Relaxed structures from a DFT study of interstitial Pd in ZrO2 (Pca21)

They can include metastable forms and reference structures, such as a clean host or a free molecule. Learned potentials proposed many of the starting structures, and made any amorphous part.

A periodic cell (O128PdZr64, charge +2), relaxed in r2SCAN:
193
Lattice="0 10.1442 10.1948 0 10.1442 -10.1948 -10.5722 10.1442 0" pbc="T T T"
O -1.239 10.328 -8.895
O -3.861 15.043 -8.916
O -6.5 15.412 -8.914
O -9.175 20.029 -8.812
O -1.944 13.026 -8.371
O -7.203 18.074 -8.343
Zr -0.191 8.929 -7.625
Zr -2.818 11.332 -7.624
Zr -5.447 14.034 -7.644
Zr -8.096 16.367 -7.631
O -4.065 15.035 -6.367
O -6.709 15.4 -6.36
O -1.458 10.318 -6.341
O -9.428 20.106 -6.278
O -0.733 7.929 -5.815
O -3.365 12.329 -5.802
O -5.993 13.025 -5.815
O -0.732 13.025 -5.83
O -8.644 17.404 -5.815
O -3.361 17.421 -5.832
O -5.993 18.094 -5.804
O -8.705 22.498 -5.747
Zr -2.502 8.941 -5.089
Zr -5.13 11.327 -5.084
Zr -7.76 14.028 -5.091
Zr -2.488 14.034 -5.101
Zr -10.416 16.388 -5.1
Zr -5.124 16.39 -5.091
Zr -7.781 19.083 -5.056
Zr -10.485 21.491 -5.026
O -1.215 5.262 -3.809
O -3.875 9.943 -3.812
O -6.518 10.327 -3.782
O -1.238 10.309 -3.795
O -9.154 15.024 -3.814
O -3.862 15.029 -3.82
O -6.513 15.409 -3.819
O -1.229 15.402 -3.813
O -9.151 20.11 -3.783
O -3.863 20.109 -3.808
O -6.5 20.482 -3.812
O -9.155 25.168 -3.816
O -1.933 7.952 -3.256
O -4.559 12.327 -3.251
O -7.199 13.02 -3.27
O -1.909 13.006 -3.297
O -9.857 17.422 -3.287
O -4.571 17.411 -3.268
O -7.211 18.117 -3.256
O -1.931 18.113 -3.255
O -7.216 23.174 -3.287
O -9.879 22.47 -3.223
Zr -8.146 11.327 -2.665
Zr -2.776 11.307 -2.586
Zr -5.419 14.036 -2.552
Zr -8.104 16.43 -2.583
Zr -2.803 16.402 -2.56
Zr -0.166 3.898 -2.548
Zr -2.796 6.258 -2.542
Zr -5.449 8.923 -2.538
Zr -0.146 8.966 -2.533
Zr -0.155 14.039 -2.534
Zr -5.432 19.12 -2.538
Zr -8.084 21.477 -2.535
O -1.419 5.262 -1.262
O -4.047 9.953 -1.267
O -1.41 10.343 -1.257
O -9.348 15.084 -1.278
O -4.024 15.054 -1.275
O -1.401 15.436 -1.267
O -6.67 15.506 -1.294
O -4.068 20.117 -1.261
O -6.704 20.488 -1.262
O -9.339 25.18 -1.27
O -6.85 10.354 -1.237
O -9.346 20.104 -1.249
O -3.236 12.367 -0.762
O -8.684 12.546 -0.835
O -0.703 2.878 -0.722
O -3.356 7.274 -0.728
O -6.019 7.958 -0.726
O -0.693 7.961 -0.72
O -5.87 13.145 -0.701
O -0.671 13.07 -0.695
O -8.624 17.411 -0.714
O -3.338 17.418 -0.724
O -5.967 18.133 -0.692
O -0.697 18.121 -0.691
O -8.618 22.479 -0.707
O -3.355 22.493 -0.726
O -5.989 23.183 -0.724
O -8.661 27.542 -0.748
Zr -2.488 3.893 0.005
Zr -5.117 6.252 -0.006
Zr -2.446 8.949 0.01
Zr -10.49 11.322 0.04
Zr -4.832 11.395 0.015
Zr -2.439 14.093 0.005
Zr -7.755 14.284 -0.048
Zr -10.42 16.424 0.015
Zr -5.082 16.437 -0.004
Zr -7.761 19.117 0.005
Zr -2.495 19.115 0.008
Zr -10.395 21.487 0.011
Zr -5.126 21.482 0.008
Zr -7.761 24.181 0
Zr -10.42 26.537 0.001
Zr -7.808 8.825 0.079
Pd -7.384 11.57 0.266
O -6.311 10.261 1.248
O -1.212 5.257 1.287
O -3.737 10.008 1.302
O -1.162 10.333 1.304
O -3.851 15.043 1.286
O -9.137 15.054 1.282
O -6.5 15.402 1.285
O -1.216 15.417 1.288
O -9.123 20.109 1.293
O -3.863 20.107 1.292
O -6.497 20.487 1.294
O -9.151 25.169 1.279
O -4.556 7.286 1.806
O -1.907 7.941 1.818
O -4.524 12.372 1.828
O -7.325 12.947 1.751
O -1.918 13.036 1.815
O -9.856 17.411 1.836
O -4.571 17.41 1.834
O -7.218 18.105 1.842
O -1.939 18.095 1.835
O -4.576 22.485 1.832
O -7.218 23.182 1.836
O -9.851 27.54 1.824
O -9.914 12.31 1.855
O -9.85 22.477 1.853
Zr -2.796 6.258 2.548
Zr -5.423 14.05 2.547
Zr -0.155 14.027 2.547
Zr -5.446 19.115 2.549
Zr -0.175 3.894 2.555
Zr -5.404 8.928 2.602
Zr -0.142 8.963 2.557
Zr -2.736 11.351 2.598
Zr -8.096 16.432 2.576
Zr -2.802 16.403 2.56
Zr -8.078 21.478 2.559
Zr -8.24 11.291 2.768
O -1.427 5.26 3.832
O -4.074 9.975 3.842
O -6.751 10.296 3.835
O -9.357 15.025 3.833
O -4.083 15.011 3.824
O -6.705 15.391 3.817
O -1.429 15.392 3.837
O -9.346 20.095 3.835
O -4.084 20.098 3.842
O -6.708 20.473 3.85
O -9.352 25.162 3.833
O -1.419 10.316 3.854
O -6.05 12.984 4.292
O -0.711 7.949 4.386
O -3.361 12.343 4.396
O -0.729 13.005 4.355
O -8.641 17.396 4.393
O -3.364 17.388 4.382
O -6.004 18.088 4.374
O -8.632 22.46 4.413
Zr -2.48 8.952 5.122
Zr -5.133 11.333 5.105
Zr -2.481 14.033 5.112
Zr -7.762 14.062 5.109
Zr -10.426 16.401 5.107
Zr -5.13 16.399 5.09
Zr -7.76 19.094 5.094
Zr -10.425 21.462 5.083
O -1.218 10.342 6.4
O -3.864 15.045 6.376
O -6.511 15.401 6.367
O -9.168 20.076 6.369
O -4.577 12.349 6.908
O -1.929 13.041 6.933
O -9.87 17.405 6.939
O -4.584 17.418 6.92
O -7.218 18.094 6.925
O -9.874 22.487 6.899
Zr -2.808 11.336 7.647
Zr -8.095 16.387 7.627
Zr -0.166 8.966 7.673
Zr -5.445 14.036 7.653
O -4.065 15.036 8.927
O -6.707 15.417 8.921
O -1.453 10.341 8.951
O -9.4 20.19 8.955

A periodic cell (O128PdZr64, charge +4), relaxed in r2SCAN:
193
Lattice="0 10.1442 10.1948 0 10.1442 -10.1948 -10.5722 10.1442 0" pbc="T T T"
O -1.069 10.233 -8.85
O -3.841 15.024 -8.909
O -6.475 15.407 -8.902
O -1.898 12.955 -8.446
O -7.106 18.059 -8.347
Zr -2.795 11.336 -7.602
Zr -5.431 14.015 -7.639
Zr -8.054 16.369 -7.625
Zr -0.21 8.849 -7.51
O -4.066 15.036 -6.359
O -6.717 15.399 -6.353
O -9.397 20.185 -6.426
O -1.48 10.278 -6.307
O -0.773 12.989 -5.86
O -3.379 17.437 -5.87
O -8.714 17.454 -5.913
O -0.762 7.89 -5.799
O -3.384 12.331 -5.826
O -5.999 13.022 -5.809
O -6 18.065 -5.83
O -8.765 22.536 -5.59
Zr -2.545 8.921 -5.056
Zr -5.139 11.319 -5.086
Zr -7.762 14.005 -5.093
Zr -2.491 14.028 -5.095
Zr -10.405 16.349 -5.071
Zr -5.12 16.386 -5.094
Zr -7.778 19.069 -5.098
Zr -10.525 21.47 -5.039
O -9.169 20.083 -3.856
O -1.208 5.246 -3.805
O -3.886 9.945 -3.797
O -6.523 10.317 -3.775
O -1.25 10.284 -3.792
O -9.135 15.031 -3.811
O -3.876 15.006 -3.804
O -6.496 15.383 -3.822
O -1.235 15.38 -3.808
O -3.874 20.099 -3.808
O -6.516 20.468 -3.845
O -9.163 25.152 -3.803
O -1.92 7.933 -3.254
O -4.558 12.322 -3.256
O -7.194 13.004 -3.264
O -1.901 12.978 -3.327
O -9.835 17.411 -3.298
O -4.565 17.402 -3.283
O -7.203 18.086 -3.318
O -1.935 18.081 -3.276
O -7.197 23.161 -3.302
O -9.912 22.419 -3.188
Zr -8.166 11.299 -2.683
Zr -0.17 3.891 -2.553
Zr -0.135 8.958 -2.551
Zr -2.762 11.3 -2.588
Zr -5.418 14.03 -2.604
Zr -8.085 16.43 -2.572
Zr -2.807 16.396 -2.555
Zr -5.434 19.118 -2.554
Zr -8.09 21.462 -2.57
Zr -2.792 6.247 -2.537
Zr -5.447 8.91 -2.539
Zr -0.156 14.01 -2.53
O -1.419 5.255 -1.261
O -1.393 10.338 -1.251
O -9.36 15.063 -1.271
O -6.654 15.4 -1.301
O -1.41 15.422 -1.269
O -9.323 20.081 -1.28
O -4.072 20.089 -1.254
O -6.698 20.476 -1.285
O -9.346 25.163 -1.263
O -4.013 9.918 -1.25
O -6.936 10.272 -1.248
O -4.078 14.989 -1.249
O -1.485 20.49 -1.204
O -8.682 27.543 -0.852
O -3.229 12.408 -0.812
O -8.654 12.511 -0.789
O -3.367 22.506 -0.766
O -0.683 2.881 -0.748
O -3.342 7.263 -0.737
O -6.022 7.923 -0.745
O -0.664 7.952 -0.741
O -0.667 13.06 -0.695
O -8.601 17.377 -0.72
O -3.338 17.393 -0.73
O -5.987 18.087 -0.75
O -0.727 18.084 -0.746
O -8.602 22.473 -0.738
O -5.989 23.171 -0.714
O -6.034 12.854 -0.606
Zr -2.484 3.883 -0.004
Zr -5.098 6.226 -0.001
Zr -2.396 8.911 0.007
Zr -2.414 14.097 0.011
Zr -7.811 14.317 -0.028
Zr -10.423 16.426 0.025
Zr -5.079 16.438 -0.006
Zr -7.747 19.111 -0.01
Zr -2.467 19.087 0.021
Zr -10.371 21.477 -0.01
Zr -5.105 21.471 0.005
Zr -7.763 24.167 0.009
Zr -10.406 26.543 -0.037
Zr -7.782 8.698 0.11
Zr -4.668 11.335 0.087
Zr -10.491 11.362 0.071
Pd -7.309 11.536 0.224
O -8.655 10.364 1.148
O -6.134 10.25 1.16
O -1.207 5.239 1.285
O -3.617 10.007 1.349
O -1.103 10.345 1.324
O -3.83 15.046 1.293
O -9.132 15.081 1.304
O -6.488 15.381 1.278
O -1.171 15.443 1.3
O -9.094 20.112 1.277
O -3.791 20.118 1.304
O -6.467 20.468 1.281
O -9.134 25.255 1.291
O -7.289 12.949 1.642
O -9.659 27.826 1.595
O -4.504 7.291 1.769
O -1.855 7.907 1.787
O -4.448 12.394 1.842
O -1.886 13.051 1.796
O -9.822 17.42 1.821
O -4.545 17.416 1.811
O -1.899 18.044 1.842
O -7.189 18.09 1.816
O -9.805 22.514 1.801
O -4.557 22.478 1.828
O -7.205 23.18 1.837
O -9.857 12.368 1.919
Zr -2.779 6.249 2.546
Zr -0.136 14.021 2.542
Zr -5.393 14.064 2.54
Zr -5.426 19.109 2.547
Zr -8.066 21.473 2.549
Zr -0.178 3.898 2.57
Zr -5.334 8.912 2.611
Zr -0.122 8.955 2.557
Zr -2.793 16.384 2.569
Zr -8.079 16.453 2.592
Zr -2.66 11.385 2.653
Zr -8.09 11.531 2.96
O -1.435 5.246 3.842
O -6.726 10.242 3.792
O -9.345 15.012 3.846
O -4.088 14.99 3.84
O -6.676 15.375 3.824
O -1.42 15.376 3.849
O -9.341 20.095 3.826
O -6.704 20.47 3.846
O -9.346 25.17 3.837
O -4.056 9.99 3.861
O -1.407 10.283 3.882
O -4.09 20.083 3.859
O -6.232 12.842 4.111
O -0.768 12.95 4.298
O -6.007 18.072 4.345
O -0.719 7.923 4.367
O -3.406 12.369 4.402
O -8.637 17.385 4.39
O -3.368 17.372 4.373
O -8.648 22.461 4.39
Zr -2.477 8.927 5.133
Zr -5.129 11.32 5.101
Zr -2.481 14.033 5.129
Zr -7.754 14.113 5.149
Zr -10.438 16.398 5.116
Zr -5.123 16.403 5.098
Zr -7.753 19.086 5.085
Zr -10.425 21.446 5.085
O -1.216 10.332 6.421
O -3.857 15.043 6.386
O -6.494 15.384 6.374
O -9.168 20.061 6.355
O -4.582 12.349 6.874
O -1.92 13.021 6.92
O -9.866 17.403 6.91
O -4.561 17.43 6.901
O -7.19 18.068 6.89
O -9.859 22.5 6.877
Zr -8.092 16.376 7.612
Zr -0.165 8.956 7.679
Zr -2.806 11.316 7.653
Zr -5.437 14.012 7.679
O -4.062 15.032 8.932
O -6.717 15.397 8.928
O -9.481 20.227 8.935

A periodic cell (O128PdZr64), relaxed in r2SCAN:
193
Lattice="0 10.1442 10.1948 0 10.1442 -10.1948 -10.5722 10.1442 0" pbc="T T T"
O -1.229 10.347 -8.908
O -3.867 15.035 -8.922
O -6.501 15.404 -8.933
O -9.18 20.035 -8.832
O -1.957 13.05 -8.353
O -7.221 18.069 -8.347
Zr -5.446 14.038 -7.665
Zr -8.093 16.389 -7.656
Zr -0.188 8.944 -7.643
Zr -2.808 11.33 -7.647
O -4.061 15.034 -6.378
O -6.705 15.405 -6.392
O -1.458 10.324 -6.346
O -9.444 20.076 -6.257
O -0.736 7.934 -5.821
O -3.349 12.338 -5.821
O -5.988 13.033 -5.837
O -0.707 13.039 -5.814
O -8.632 17.396 -5.797
O -3.352 17.42 -5.836
O -6.002 18.098 -5.795
O -8.688 22.413 -5.54
Zr -2.503 8.942 -5.097
Zr -5.127 11.331 -5.115
Zr -7.766 14.035 -5.128
Zr -2.481 14.039 -5.109
Zr -10.424 16.387 -5.123
Zr -5.117 16.4 -5.11
Zr -7.774 19.091 -5.055
Zr -10.5 21.492 -4.994
O -6.516 15.422 -3.864
O -1.21 5.249 -3.823
O -3.875 9.958 -3.826
O -6.511 10.341 -3.839
O -1.257 10.306 -3.788
O -9.152 15.028 -3.848
O -3.853 15.044 -3.833
O -1.22 15.411 -3.823
O -9.16 20.092 -3.77
O -3.846 20.103 -3.812
O -6.497 20.487 -3.799
O -9.142 25.157 -3.839
O -1.934 7.944 -3.264
O -4.562 12.339 -3.289
O -7.206 13.04 -3.313
O -1.925 13.019 -3.294
O -9.87 17.431 -3.302
O -4.573 17.417 -3.274
O -7.21 18.137 -3.254
O -1.92 18.116 -3.256
O -7.256 23.202 -3.215
O -9.932 22.431 -3.143
Zr -0.167 3.86 -2.563
Zr -2.81 6.249 -2.552
Zr -5.466 8.962 -2.564
Zr -8.09 11.34 -2.6
Zr -2.803 11.325 -2.567
Zr -5.429 14.044 -2.593
Zr -2.796 16.41 -2.559
Zr -8.118 16.455 -2.641
Zr -0.158 8.974 -2.54
Zr -0.157 14.05 -2.54
Zr -5.425 19.121 -2.533
Zr -8.094 21.483 -2.537
O -9.399 15.138 -1.351
O -6.663 15.539 -1.37
O -1.435 5.26 -1.272
O -4.038 9.93 -1.287
O -6.695 10.344 -1.301
O -1.417 10.349 -1.262
O -4.043 15.044 -1.287
O -1.41 15.424 -1.275
O -4.045 20.104 -1.264
O -6.705 20.485 -1.265
O -9.343 25.186 -1.278
O -9.348 20.091 -1.245
O -8.756 12.528 -0.932
O -6.001 7.944 -0.751
O -5.949 13.108 -0.8
O -0.721 2.888 -0.708
O -3.337 7.254 -0.716
O -0.7 7.977 -0.727
O -3.316 12.341 -0.742
O -0.696 13.06 -0.696
O -8.62 17.401 -0.724
O -3.338 17.413 -0.721
O -5.961 18.133 -0.693
O -0.692 18.117 -0.71
O -8.621 22.467 -0.688
O -3.335 22.466 -0.698
O -5.978 23.18 -0.716
O -8.632 27.569 -0.717
Zr -7.834 14.333 -0.2
Zr -2.496 3.893 -0.007
Zr -5.128 6.255 -0.026
Zr -7.746 8.972 0.036
Zr -2.47 8.963 -0.002
Zr -10.398 11.342 0.034
Zr -5.016 11.322 -0.027
Zr -2.47 14.06 -0.009
Zr -10.449 16.44 -0.004
Zr -5.094 16.413 -0.008
Zr -7.759 19.106 -0.002
Zr -2.471 19.12 -0.002
Zr -10.404 21.482 -0.004
Zr -5.122 21.479 -0.002
Zr -7.754 24.179 -0.014
Zr -10.394 26.555 -0.001
Pd -7.382 12.072 0.674
O -6.361 10.173 1.235
O -9.161 15.033 1.227
O -6.531 15.331 1.23
O -1.229 5.274 1.273
O -3.786 9.989 1.277
O -1.186 10.33 1.287
O -3.858 15.039 1.271
O -1.22 15.41 1.271
O -9.133 20.096 1.287
O -3.86 20.095 1.281
O -6.496 20.472 1.279
O -9.145 25.166 1.263
O -4.564 7.267 1.807
O -1.916 7.949 1.816
O -4.592 12.339 1.84
O -1.944 13.036 1.819
O -9.859 17.399 1.823
O -4.583 17.393 1.829
O -7.213 18.078 1.829
O -1.943 18.104 1.819
O -9.868 22.472 1.835
O -4.582 22.472 1.828
O -7.218 23.177 1.82
O -9.922 12.325 1.894
O -9.885 27.52 1.855
Zr -0.183 3.908 2.54
Zr -2.803 6.258 2.534
Zr -0.147 8.959 2.547
Zr -0.16 14.03 2.53
Zr -8.084 16.387 2.54
Zr -2.802 16.395 2.538
Zr -5.444 19.106 2.544
Zr -8.083 21.475 2.536
Zr -5.415 8.929 2.577
Zr -2.779 11.337 2.563
O -7.276 13.098 2.585
Zr -5.435 14.029 2.61
Zr -8.252 11.3 2.85
O -1.418 5.267 3.823
O -4.058 9.961 3.834
O -1.417 10.321 3.83
O -9.335 15.016 3.804
O -4.043 15.03 3.825
O -1.423 15.4 3.819
O -6.659 15.483 3.824
O -9.346 20.093 3.828
O -4.078 20.106 3.823
O -6.713 20.478 3.815
O -9.358 25.168 3.811
O -6.717 10.326 3.862
O -0.702 7.949 4.379
O -3.325 12.322 4.391
O -0.713 13.022 4.353
O -8.633 17.399 4.359
O -3.36 17.404 4.36
O -5.98 18.125 4.39
O -8.631 22.472 4.36
O -5.852 13.135 4.638
Zr -2.466 8.959 5.101
Zr -5.099 11.328 5.14
Zr -7.719 14.038 5.06
Zr -2.478 14.036 5.09
Zr -10.395 16.392 5.093
Zr -5.123 16.409 5.096
Zr -7.762 19.101 5.081
Zr -10.409 21.47 5.071
O -1.201 10.334 6.383
O -3.863 15.025 6.369
O -6.523 15.42 6.368
O -9.144 20.095 6.381
O -1.935 13.031 6.928
O -9.862 17.404 6.923
O -4.576 17.406 6.924
O -7.223 18.101 6.907
O -9.866 22.487 6.85
O -4.567 12.3 6.992
Zr -5.461 14.025 7.618
Zr -8.086 16.398 7.635
Zr -0.139 8.97 7.659
Zr -2.786 11.328 7.659
O -1.396 10.346 8.94
O -4.077 15.022 8.914
O -6.705 15.406 8.911
O -9.326 20.159 8.96

A periodic cell (O128PdZr64, charge +1, atomic moments summing to 1 μB), relaxed in r2SCAN:
193
Lattice="0 10.1442 10.1948 0 10.1442 -10.1948 -10.5722 10.1442 0" pbc="T T T"
O -1.231 10.336 -8.902
O -3.859 15.037 -8.912
O -6.497 15.405 -8.919
O -9.179 20.011 -8.817
O -1.942 13.035 -8.363
O -7.204 18.059 -8.352
Zr -0.179 8.935 -7.634
Zr -2.808 11.333 -7.637
Zr -5.443 14.036 -7.649
Zr -8.096 16.371 -7.636
O -4.062 15.034 -6.366
O -6.706 15.401 -6.363
O -1.445 10.323 -6.347
O -9.409 20.114 -6.289
O -0.72 7.939 -5.809
O -3.351 12.334 -5.81
O -5.987 13.029 -5.825
O -0.719 13.029 -5.828
O -8.638 17.407 -5.814
O -3.357 17.423 -5.833
O -5.994 18.093 -5.798
O -8.688 22.496 -5.742
Zr -2.493 8.944 -5.095
Zr -5.124 11.332 -5.1
Zr -7.758 14.028 -5.096
Zr -2.481 14.038 -5.101
Zr -10.413 16.39 -5.099
Zr -5.119 16.39 -5.09
Zr -7.773 19.09 -5.06
Zr -10.466 21.493 -5.036
O -1.196 5.252 -3.805
O -3.868 9.951 -3.82
O -6.511 10.329 -3.829
O -1.232 10.318 -3.802
O -9.138 15.028 -3.809
O -3.855 15.032 -3.821
O -6.506 15.412 -3.819
O -1.22 15.407 -3.814
O -9.145 20.113 -3.787
O -3.853 20.108 -3.809
O -6.495 20.485 -3.81
O -9.144 25.174 -3.818
O -1.924 7.955 -3.261
O -4.557 12.329 -3.262
O -7.189 13.015 -3.289
O -1.911 13.015 -3.292
O -9.851 17.43 -3.291
O -4.569 17.414 -3.268
O -7.208 18.124 -3.255
O -1.924 18.112 -3.258
O -7.218 23.181 -3.276
O -9.878 22.471 -3.223
Zr -5.452 8.945 -2.556
Zr -8.124 11.325 -2.65
Zr -2.778 11.315 -2.581
Zr -5.424 14.032 -2.556
Zr -8.102 16.438 -2.578
Zr -2.799 16.405 -2.56
Zr -0.145 3.88 -2.533
Zr -2.791 6.257 -2.547
Zr -0.142 8.974 -2.541
Zr -0.151 14.045 -2.538
Zr -5.428 19.122 -2.54
Zr -8.079 21.483 -2.54
O -1.421 5.262 -1.259
O -4.027 9.937 -1.275
O -6.745 10.311 -1.301
O -1.403 10.35 -1.264
O -9.365 15.125 -1.277
O -4.033 15.053 -1.28
O -1.406 15.431 -1.269
O -6.685 15.488 -1.295
O -9.341 20.11 -1.256
O -4.059 20.113 -1.263
O -6.698 20.492 -1.267
O -9.342 25.183 -1.269
O -8.779 12.6 -0.936
O -3.271 12.352 -0.753
O -0.74 2.873 -0.72
O -3.338 7.261 -0.719
O -6.002 7.935 -0.743
O -0.69 7.975 -0.728
O -5.893 13.13 -0.71
O -0.68 13.064 -0.703
O -8.623 17.429 -0.715
O -3.332 17.419 -0.726
O -5.966 18.133 -0.7
O -0.691 18.12 -0.7
O -8.62 22.481 -0.711
O -3.357 22.489 -0.726
O -5.988 23.18 -0.726
O -8.651 27.552 -0.74
Zr -2.491 3.894 0
Zr -5.114 6.247 -0.009
Zr -2.447 8.955 -0.001
Zr -10.464 11.329 0.03
Zr -4.902 11.35 0.005
Zr -2.453 14.077 -0.002
Zr -7.776 14.264 -0.042
Zr -10.428 16.439 0.011
Zr -5.086 16.436 -0.012
Zr -7.755 19.123 0.001
Zr -2.483 19.116 0.006
Zr -10.397 21.487 0.003
Zr -5.119 21.482 0.001
Zr -7.758 24.183 -0.005
Zr -10.413 26.543 0.003
Zr -7.768 8.864 0.054
Pd -7.462 11.642 0.276
O -1.214 5.264 1.285
O -3.756 9.993 1.294
O -6.345 10.22 1.261
O -1.171 10.335 1.294
O -3.86 15.039 1.278
O -9.15 15.066 1.277
O -6.504 15.439 1.27
O -1.221 15.411 1.281
O -9.126 20.112 1.283
O -3.858 20.107 1.285
O -6.492 20.49 1.282
O -9.147 25.164 1.277
O -4.553 7.276 1.807
O -1.905 7.942 1.813
O -9.9 12.324 1.842
O -4.543 12.353 1.823
O -1.924 13.035 1.81
O -9.852 17.419 1.834
O -4.564 17.413 1.824
O -7.218 18.118 1.843
O -1.933 18.097 1.83
O -9.853 22.481 1.84
O -4.573 22.484 1.829
O -7.213 23.18 1.826
O -9.867 27.52 1.841
O -7.285 13.061 1.909
Zr -2.795 6.258 2.546
Zr -5.443 14.045 2.544
Zr -0.156 14.031 2.543
Zr -5.439 19.117 2.54
Zr -8.076 21.479 2.547
Zr -0.174 3.901 2.555
Zr -5.403 8.924 2.597
Zr -0.143 8.968 2.551
Zr -2.75 11.35 2.583
Zr -8.086 16.436 2.57
Zr -2.802 16.398 2.553
Zr -8.205 11.306 2.745
O -1.422 5.264 3.832
O -4.066 9.973 3.84
O -6.733 10.31 3.845
O -1.419 10.317 3.842
O -9.349 15.03 3.829
O -4.071 15.021 3.826
O -6.697 15.413 3.822
O -1.423 15.4 3.834
O -9.34 20.096 3.826
O -4.073 20.103 3.833
O -6.7 20.478 3.824
O -9.353 25.162 3.836
O -0.725 13.007 4.342
O -0.705 7.952 4.382
O -3.348 12.339 4.393
O -6.01 13.017 4.359
O -8.636 17.399 4.387
O -3.353 17.399 4.372
O -5.991 18.095 4.366
O -8.626 22.467 4.384
Zr -2.474 8.955 5.115
Zr -5.122 11.336 5.109
Zr -2.472 14.038 5.107
Zr -7.751 14.065 5.102
Zr -10.415 16.403 5.104
Zr -5.115 16.404 5.094
Zr -7.749 19.101 5.078
Zr -10.417 21.467 5.071
O -1.208 10.339 6.39
O -3.853 15.037 6.377
O -6.501 15.405 6.368
O -9.155 20.081 6.367
O -4.57 12.342 6.921
O -1.919 13.036 6.93
O -9.864 17.407 6.936
O -4.57 17.411 6.921
O -7.211 18.091 6.905
O -9.868 22.488 6.854
Zr -2.798 11.338 7.648
Zr -5.443 14.035 7.647
Zr -8.088 16.396 7.632
Zr -0.156 8.965 7.663
O -1.433 10.339 8.941
O -4.064 15.032 8.924
O -6.706 15.41 8.918
O -9.365 20.181 8.948
